Relaxed structures: V6WMo

In V6WMo, one Mo atom in 4 was replaced by Mn, Fe or Ta. All runs used one cell of 32 atoms, in which the atoms and the lattice relaxed.

V6WMo (Amm2), relaxed in HSE06:
{"group": "Amm2", "cell": {"a": 4.387, "b": 6.075, "c": 8.205}, "sites": [["Mo", "2b", 0.5, 0, 0.7461], ["V", "2a", 0, 0, 0.0043], ["V", "2b", 0.5, 0, 0.2375], ["V", "4d", 0, 0.2487, 0.7423], ["V", "4e", 0.5, 0.2483, 0.9958], ["W", "2a", 0, 0, 0.4895]]}

V6WMo (Amm2), relaxed in HSE03:
{"group": "Amm2", "cell": {"a": 4.386, "b": 6.067, "c": 8.23}, "sites": [["Mo", "2b", 0.5, 0, 0.7462], ["V", "2a", 0, 0, 0.0031], ["V", "2b", 0.5, 0, 0.2385], ["V", "4d", 0, 0.2491, 0.7426], ["V", "4e", 0.5, 0.2481, 0.9955], ["W", "2a", 0, 0, 0.4897]]}

Mn substituting for Mo in V6WMo (Amm2), 1 in 4, relaxed in r2SCAN:
{"group": "Cmm2", "cell": {"a": 8.635, "b": 12.081, "c": 8.391}, "sites": [["Mn", "2b", 0, 0.5, 0.2536], ["Mo", "2a", 0, 0, 0.2531], ["Mo", "4e", 0, 0.2503, 0.7533], ["V", "2a", 0, 0, 0.7602], ["V", "2b", 0, 0.5, 0.7606], ["V", "4c", 0.25, 0.25, 0.4977], ["V", "4d", 0.2486, 0.5, 0.0013], ["V", "4e", 0, 0.1251, 0.0067], ["V", "4e", 0, 0.1259, 0.5035], ["V", "4e", 0, 0.2514, 0.2595], ["V", "4e", 0, 0.3763, 0.5], ["V", "4e", 0, 0.3791, 0.0122], ["V", "8f", 0.2454, 0.3772, 0.2559], ["V", "8f", 0.2491, 0.3746, 0.7566], ["W", "4c", 0.25, 0.25, 0.0113], ["W", "4d", 0.2485, 0.5, 0.5083]]}

Mn substituting for Mo in V6WMo (Amm2), 1 in 4, relaxed in PBEsol:
{"group": "Cmm2", "cell": {"a": 8.542, "b": 11.983, "c": 8.37}, "sites": [["Mn", "2b", 0, 0.5, 0.2539], ["Mo", "2a", 0, 0, 0.2534], ["Mo", "4e", 0, 0.2503, 0.7535], ["V", "2a", 0, 0, 0.7592], ["V", "2b", 0, 0.5, 0.7595], ["V", "4c", 0.25, 0.25, 0.4992], ["V", "4d", 0.2483, 0.5, 0.003], ["V", "4e", 0, 0.1245, 0.0067], ["V", "4e", 0, 0.1262, 0.5037], ["V", "4e", 0, 0.2518, 0.2588], ["V", "4e", 0, 0.3757, 0.5005], ["V", "4e", 0, 0.379, 0.0115], ["V", "8f", 0.2457, 0.3767, 0.2559], ["V", "8f", 0.2492, 0.3751, 0.7565], ["W", "4c", 0.25, 0.25, 0.0105], ["W", "4d", 0.2484, 0.5, 0.5077]]}

Mn substituting for Mo in V6WMo (Amm2), 1 in 4, relaxed in HSE06:
{"group": "Cmm2", "cell": {"a": 8.731, "b": 12.1, "c": 8.185}, "sites": [["Mn", "2b", 0, 0.5, 0.2543], ["Mo", "2a", 0, 0, 0.2537], ["Mo", "4e", 0, 0.25, 0.7533], ["V", "2a", 0, 0, 0.7633], ["V", "2b", 0, 0.5, 0.763], ["V", "4c", 0.25, 0.25, 0.4937], ["V", "4d", 0.2498, 0.5, 0.9987], ["V", "4e", 0, 0.1257, 0.0058], ["V", "4e", 0, 0.1267, 0.5027], ["V", "4e", 0, 0.2505, 0.2603], ["V", "4e", 0, 0.3771, 0.4989], ["V", "4e", 0, 0.3805, 0.0126], ["V", "8f", 0.2447, 0.3777, 0.2564], ["V", "8f", 0.2483, 0.3741, 0.7576], ["W", "4c", 0.25, 0.25, 0.0118], ["W", "4d", 0.2493, 0.5, 0.5097]]}

Mn substituting for Mo in V6WMo (Amm2), 1 in 4, relaxed in HSE03:
{"group": "Cmm2", "cell": {"a": 8.721, "b": 12.093, "c": 8.207}, "sites": [["Mn", "2b", 0, 0.5, 0.2541], ["Mo", "2a", 0, 0, 0.2537], ["Mo", "4e", 0, 0.2501, 0.7533], ["V", "2a", 0, 0, 0.7626], ["V", "2b", 0, 0.5, 0.7624], ["V", "4c", 0.25, 0.25, 0.4946], ["V", "4d", 0.2499, 0.5, 0.9994], ["V", "4e", 0, 0.1255, 0.006], ["V", "4e", 0, 0.1268, 0.5028], ["V", "4e", 0, 0.2507, 0.2599], ["V", "4e", 0, 0.377, 0.4987], ["V", "4e", 0, 0.3805, 0.0129], ["V", "8f", 0.2448, 0.3776, 0.2563], ["V", "8f", 0.2484, 0.3743, 0.7575], ["W", "4c", 0.25, 0.25, 0.0116], ["W", "4d", 0.2492, 0.5, 0.5094]]}

Fe substituting for Mo in V6WMo (Amm2), 1 in 4, relaxed in r2SCAN:
{"group": "Cmm2", "cell": {"a": 8.638, "b": 12.079, "c": 8.377}, "sites": [["Fe", "2b", 0, 0.5, 0.254], ["Mo", "2a", 0, 0, 0.2532], ["Mo", "4e", 0, 0.2503, 0.7533], ["V", "2a", 0, 0, 0.76], ["V", "2b", 0, 0.5, 0.7604], ["V", "4c", 0.25, 0.25, 0.4978], ["V", "4d", 0.2483, 0.5, 0.0019], ["V", "4e", 0, 0.1251, 0.0066], ["V", "4e", 0, 0.1259, 0.5033], ["V", "4e", 0, 0.2517, 0.2592], ["V", "4e", 0, 0.3758, 0.5009], ["V", "4e", 0, 0.3788, 0.0113], ["V", "8f", 0.2462, 0.3769, 0.256], ["V", "8f", 0.2489, 0.3748, 0.7567], ["W", "4c", 0.25, 0.25, 0.0112], ["W", "4d", 0.248, 0.5, 0.5079]]}

Fe substituting for Mo in V6WMo (Amm2), 1 in 4, relaxed in PBEsol:
{"group": "Cmm2", "cell": {"a": 8.542, "b": 11.983, "c": 8.36}, "sites": [["Fe", "2b", 0, 0.5, 0.2543], ["Mo", "2a", 0, 0, 0.2535], ["Mo", "4e", 0, 0.2501, 0.7534], ["V", "2a", 0, 0, 0.759], ["V", "2b", 0, 0.5, 0.7594], ["V", "4c", 0.25, 0.25, 0.4992], ["V", "4d", 0.248, 0.5, 0.0035], ["V", "4e", 0, 0.1245, 0.0067], ["V", "4e", 0, 0.1262, 0.5035], ["V", "4e", 0, 0.2521, 0.2585], ["V", "4e", 0, 0.3752, 0.5013], ["V", "4e", 0, 0.3787, 0.0108], ["V", "8f", 0.2463, 0.3763, 0.256], ["V", "8f", 0.249, 0.3753, 0.7565], ["W", "4c", 0.25, 0.25, 0.0105], ["W", "4d", 0.2479, 0.5, 0.5073]]}

Fe substituting for Mo in V6WMo (Amm2), 1 in 4, relaxed in HSE06:
{"group": "Cmm2", "cell": {"a": 8.708, "b": 12.085, "c": 8.204}, "sites": [["Fe", "2b", 0, 0.5, 0.2541], ["Mo", "2a", 0, 0, 0.2539], ["Mo", "4e", 0, 0.2501, 0.7533], ["V", "2a", 0, 0, 0.7633], ["V", "2b", 0, 0.5, 0.7625], ["V", "4c", 0.25, 0.25, 0.4938], ["V", "4d", 0.2496, 0.5, 0.9984], ["V", "4e", 0, 0.1256, 0.0057], ["V", "4e", 0, 0.1264, 0.5028], ["V", "4e", 0, 0.251, 0.2609], ["V", "4e", 0, 0.3761, 0.5001], ["V", "4e", 0, 0.38, 0.0114], ["V", "8f", 0.2458, 0.3773, 0.2564], ["V", "8f", 0.2485, 0.3744, 0.7577], ["W", "4c", 0.25, 0.25, 0.0119], ["W", "4d", 0.2485, 0.5, 0.5093]]}

Fe substituting for Mo in V6WMo (Amm2), 1 in 4, relaxed in HSE03:
{"group": "Cmm2", "cell": {"a": 8.706, "b": 12.078, "c": 8.222}, "sites": [["Fe", "2b", 0, 0.5, 0.2542], ["Mo", "2a", 0, 0, 0.2538], ["Mo", "4e", 0, 0.2502, 0.7534], ["V", "2a", 0, 0, 0.7622], ["V", "2b", 0, 0.5, 0.762], ["V", "4c", 0.25, 0.25, 0.4948], ["V", "4d", 0.2494, 0.5, 0.9995], ["V", "4e", 0, 0.1255, 0.0059], ["V", "4e", 0, 0.1264, 0.5028], ["V", "4e", 0, 0.2512, 0.2602], ["V", "4e", 0, 0.3761, 0.5], ["V", "4e", 0, 0.3799, 0.0115], ["V", "8f", 0.2458, 0.3772, 0.2564], ["V", "8f", 0.2485, 0.3746, 0.7576], ["W", "4c", 0.25, 0.25, 0.0117], ["W", "4d", 0.2485, 0.5, 0.509]]}

Ta substituting for Mo in V6WMo (Amm2), 1 in 4, relaxed in r2SCAN:
{"group": "Cmm2", "cell": {"a": 8.642, "b": 12.133, "c": 8.504}, "sites": [["Mo", "2a", 0, 0, 0.2535], ["Mo", "4e", 0, 0.2496, 0.7529], ["Ta", "2b", 0, 0.5, 0.2525], ["V", "2a", 0, 0, 0.7599], ["V", "2b", 0, 0.5, 0.7598], ["V", "4c", 0.25, 0.25, 0.4995], ["V", "4d", 0.2481, 0.5, 0.0007], ["V", "4e", 0, 0.1235, 0.0044], ["V", "4e", 0, 0.125, 0.5068], ["V", "4e", 0, 0.2523, 0.2608], ["V", "4e", 0, 0.3723, 0.5103], ["V", "4e", 0, 0.3731, 0.9994], ["V", "8f", 0.2455, 0.1262, 0.2566], ["V", "8f", 0.2491, 0.1251, 0.7565], ["W", "4c", 0.25, 0.25, 0.0091], ["W", "4d", 0.2486, 0.5, 0.5096]]}

Ta substituting for Mo in V6WMo (Amm2), 1 in 4, relaxed in PBEsol:
{"group": "Cmm2", "cell": {"a": 8.556, "b": 12.048, "c": 8.462}, "sites": [["Mo", "2a", 0, 0, 0.2536], ["Mo", "4e", 0, 0.2497, 0.7532], ["Ta", "2b", 0, 0.5, 0.2528], ["V", "2a", 0, 0, 0.7589], ["V", "2b", 0, 0.5, 0.7589], ["V", "4c", 0.25, 0.25, 0.5008], ["V", "4d", 0.2487, 0.5, 0.0014], ["V", "4e", 0, 0.1234, 0.0045], ["V", "4e", 0, 0.1254, 0.5066], ["V", "4e", 0, 0.2515, 0.2598], ["V", "4e", 0, 0.3722, 0.5097], ["V", "4e", 0, 0.3738, 0.0003], ["V", "8f", 0.2458, 0.1265, 0.2566], ["V", "8f", 0.2493, 0.1248, 0.7564], ["W", "4c", 0.25, 0.25, 0.0089], ["W", "4d", 0.249, 0.5, 0.5092]]}

Ta substituting for Mo in V6WMo (Amm2), 1 in 4, relaxed in HSE06:
{"group": "Cmm2", "cell": {"a": 8.803, "b": 12.168, "c": 8.224}, "sites": [["Mo", "2a", 0, 0, 0.2542], ["Mo", "4e", 0, 0.2501, 0.7533], ["Ta", "2b", 0, 0.5, 0.2516], ["V", "2a", 0, 0, 0.7611], ["V", "2b", 0, 0.5, 0.7621], ["V", "4c", 0.25, 0.25, 0.4984], ["V", "4d", 0.2467, 0.5, 0.9982], ["V", "4e", 0, 0.1222, 0.004], ["V", "4e", 0, 0.1244, 0.5053], ["V", "4e", 0, 0.2534, 0.2633], ["V", "4e", 0, 0.3711, 0.5105], ["V", "4e", 0, 0.3715, 0.9966], ["V", "8f", 0.2462, 0.1268, 0.2578], ["V", "8f", 0.2483, 0.1247, 0.7575], ["W", "4c", 0.25, 0.25, 0.0083], ["W", "4d", 0.2469, 0.5, 0.5095]]}

Ta substituting for Mo in V6WMo (Amm2), 1 in 4, relaxed in HSE03:
{"group": "Cmm2", "cell": {"a": 8.801, "b": 12.161, "c": 8.242}, "sites": [["Mo", "2a", 0, 0, 0.2542], ["Mo", "4e", 0, 0.25, 0.7534], ["Ta", "2b", 0, 0.5, 0.2521], ["V", "2a", 0, 0, 0.7605], ["V", "2b", 0, 0.5, 0.7615], ["V", "4c", 0.25, 0.25, 0.4991], ["V", "4d", 0.2472, 0.5, 0.9988], ["V", "4e", 0, 0.1223, 0.0042], ["V", "4e", 0, 0.1246, 0.5053], ["V", "4e", 0, 0.2531, 0.2624], ["V", "4e", 0, 0.3711, 0.5105], ["V", "4e", 0, 0.3719, 0.997], ["V", "8f", 0.2462, 0.1268, 0.2577], ["V", "8f", 0.2484, 0.1247, 0.7573], ["W", "4c", 0.25, 0.25, 0.0083], ["W", "4d", 0.2474, 0.5, 0.5094]]}
